Relaxed structures: Sr2HfZrO6

In Sr2HfZrO6, every Hf atom was replaced by Ti, Ru or Sn. Each began in the structure of Sr2HfZrO6, and the atoms and the lattice relaxed within its symmetry.

Sr2ZrRuO6 (I4/m), held on the lattice of Sr2HfZrO6, spin-polarized, relaxed in PBEsol (VASP):
{"group": "I4/m", "cell": {"a": 5.726, "c": 8.291}, "sites": [["O", "4e", 0, 0, 0.2444], ["O", "8h", 0.2081, 0.7198, 0], ["Ru", "2a", 0, 0, 0], ["Sr", "4d", 0, 0.5, 0.25], ["Zr", "2b", 0, 0, 0.5]]}
